Crystal record: MgAg4Al2 (R-3m)

The starting structure is a calculated one from the Alexandria database (agm003443468).

r2SCAN: meta-GGA DFT (our DFT code), gave the structure
PBEsol: plane-wave DFT (our DFT code), relaxed for itself
PET-OMat-S: machine-learned potential, relaxed for itself

Computing times, on virtual CPUs of a shared AMD EPYC server
Method | k-points | One run
r2SCAN (our DFT code) | 10×10×10 | 92 s on 1 CPU
r2SCAN (VASP) | 10×10×10 | not given
PBEsol (our DFT code) | 10×10×10 | 63 s on 1 CPU
v2-sregTM (VASP) | 10×10×10 | not given
r2SCAN+rVV10 (VASP) | 10×10×10 | not given
HSE06 (our DFT code) | 10×10×10 | 82 s on 16 CPUs
PET-OMat-S | n/a | under 1 s on 1 CPU
One run is the wall time to compute the 7-atom cell from scratch, at fixed geometry with those k-points, plus any analysis of its bands, orbitals and charges, which differs between methods.

The density of states is a broadened average over interpolated bands, and can be 20% or more from the value at the Fermi level itself. A review of the runs doubts the volume per atom, density of states, formation energy and highest phonon at Γ from PBEsol (SIESTA), as this method may have relaxed the cell to another structure than the given one.

{"space_group": "R-3m (No. 166, hexagonal axes)", "abc_angstrom": [4.512, 4.512, 21.035], "angles": [90, 90, 120], "sites": [["Mg", "3a", 0, 0, 0], ["Al", "6c", 0, 0, 0.2569], ["Ag", "6c", 0, 0, 0.1313], ["Ag", "6c", 0, 0, 0.3955]]}

At 0 K, PBEsol finds no imaginary vibration at the zone centre, though local-orbital PBEsol in the program SIESTA finds almost no stiffness against one strain.

Property | Method and value
Formation energy (eV/atom) | r2SCAN gives −0.043, PBEsol gives −0.085, PET-OMat-S gives −0.085
Volume per atom (Å³) | r2SCAN gives 17.66, PBEsol gives 17.28, PET-OMat-S gives 18.30
Bulk modulus (GPa) | PBEsol gives 75, PET-OMat-S gives 72
Density of states at E_F (states/eV per atom) | r2SCAN gives 0.26, PBEsol gives 0.27
Shear modulus (GPa) | PBEsol gives 27, PET-OMat-S gives 28
Debye temperature from elasticity (K) | PBEsol gives 253, PET-OMat-S gives 261
Highest phonon at Γ (cm⁻¹) | PBEsol gives 286, PET-OMat-S gives 256

It has no band gap in r2SCAN. It has none in HSE06 either.